Relaxed structures: TiMoGe2

Superlattices of TiMoGe2 and TiMoSi2 were built with (0001) interfaces. Each has n planes of Ge and then n of Si, and n was varied. Each stands free: its atoms and lattice relaxed, so the two kinds of layer share one in-plane lattice. The two pure crystals are given unstrained, in the same structure.

TiMoGe2 (P-6m2), relaxed in WC (GPAW):
{"group": "P-6m2", "cell": {"a": 3.007, "c": 7.983}, "sites": [["Ge", "2h", "1/3", "2/3", 0.2561], ["Mo", "1b", 0, 0, 0.5], ["Ti", "1a", 0, 0, 0]]}

TiMoSiGe (P3m1), 1 + 1 superlattice, relaxed in PBE (Quantum ESPRESSO):
{"group": "P3m1", "cell": {"a": 3.017, "c": 7.917}, "sites": [["Ge", "1a", 0, 0, 0.2565], ["Mo", "1b", "1/3", "2/3", 0.5091], ["Si", "1a", 0, 0, 0.7419], ["Ti", "1b", "1/3", "2/3", 0.9926]]}

TiMoSiGe (P3m1), 1 + 1 superlattice, relaxed in WC (GPAW):
{"group": "P3m1", "cell": {"a": 2.977, "c": 7.895}, "sites": [["Ge", "1a", 0, 0, 0.2562], ["Mo", "1b", "1/3", "2/3", 0.5072], ["Si", "1a", 0, 0, 0.7426], ["Ti", "1b", "1/3", "2/3", 0.9941]]}

TiMoSiGe (P-6m2), 2 + 2 superlattice, relaxed in PBE (Quantum ESPRESSO):
{"group": "P-6m2", "cell": {"a": 3.018, "c": 15.827}, "sites": [["Ge", "2i", "2/3", "1/3", 0.1313], ["Mo", "2g", 0, 0, 0.2575], ["Si", "2i", "2/3", "1/3", 0.374], ["Ti", "1a", 0, 0, 0], ["Ti", "1b", 0, 0, 0.5]]}

TiMoSiGe (P3m1), 3 + 3 superlattice, relaxed in r2SCAN (VASP):
{"group": "P3m1", "cell": {"a": 3.012, "c": 23.528}, "sites": [["Ge", "1a", 0, 0, 0.0894], ["Ge", "1a", 0, 0, 0.7485], ["Ge", "1a", 0, 0, 0.9145], ["Mo", "1b", "1/3", "2/3", 0.1734], ["Mo", "1b", "1/3", "2/3", 0.4981], ["Mo", "1b", "1/3", "2/3", 0.8315], ["Si", "1a", 0, 0, 0.2508], ["Si", "1a", 0, 0, 0.4194], ["Si", "1a", 0, 0, 0.5768], ["Ti", "1b", "1/3", "2/3", 0.0019], ["Ti", "1b", "1/3", "2/3", 0.3351], ["Ti", "1b", "1/3", "2/3", 0.6606]]}

TiMoSiGe (P3m1), 3 + 3 superlattice, relaxed in PBE (Quantum ESPRESSO):
{"group": "P3m1", "cell": {"a": 3.011, "c": 23.801}, "sites": [["Ge", "1a", 0, 0, 0.0894], ["Ge", "1a", 0, 0, 0.7481], ["Ge", "1a", 0, 0, 0.9146], ["Mo", "1b", "1/3", "2/3", 0.1735], ["Mo", "1b", "1/3", "2/3", 0.498], ["Mo", "1b", "1/3", "2/3", 0.8314], ["Si", "1a", 0, 0, 0.2513], ["Si", "1a", 0, 0, 0.4192], ["Si", "1a", 0, 0, 0.5768], ["Ti", "1b", "1/3", "2/3", 0.002], ["Ti", "1b", "1/3", "2/3", 0.3353], ["Ti", "1b", "1/3", "2/3", 0.6603]]}

TiMoSiGe (P-6m2), 4 + 4 superlattice, relaxed in r2SCAN (VASP):
{"group": "P-6m2", "cell": {"a": 3.012, "c": 31.385}, "sites": [["Ge", "2i", "2/3", "1/3", 0.3066], ["Ge", "2i", "2/3", "1/3", 0.4378], ["Mo", "1a", 0, 0, 0], ["Mo", "1b", 0, 0, 0.5], ["Mo", "2g", 0, 0, 0.2437], ["Si", "2i", "2/3", "1/3", 0.059], ["Si", "2i", "2/3", "1/3", 0.1856], ["Ti", "2g", 0, 0, 0.1222], ["Ti", "2g", 0, 0, 0.3722]]}

TiMoSiGe (P-6m2), 4 + 4 superlattice, relaxed in PBE (Quantum ESPRESSO):
{"group": "P-6m2", "cell": {"a": 3.013, "c": 31.705}, "sites": [["Ge", "2i", "2/3", "1/3", 0.3064], ["Ge", "2i", "2/3", "1/3", 0.4375], ["Mo", "1a", 0, 0, 0], ["Mo", "1b", 0, 0, 0.5], ["Mo", "2g", 0, 0, 0.2433], ["Si", "2i", "2/3", "1/3", 0.059], ["Si", "2i", "2/3", "1/3", 0.185], ["Ti", "2g", 0, 0, 0.1219], ["Ti", "2g", 0, 0, 0.372]]}

TiMoSi2 (P-6m2), relaxed in r2SCAN (VASP):
{"group": "P-6m2", "cell": {"a": 2.965, "c": 7.804}, "sites": [["Mo", "1b", 0, 0, 0.5], ["Si", "2h", "1/3", "2/3", 0.2581], ["Ti", "1a", 0, 0, 0]]}

TiMoSi2 (P-6m2), relaxed in WC (GPAW):
{"group": "P-6m2", "cell": {"a": 2.936, "c": 7.846}, "sites": [["Mo", "1b", 0, 0, 0.5], ["Si", "2h", "1/3", "2/3", 0.2571], ["Ti", "1a", 0, 0, 0]]}
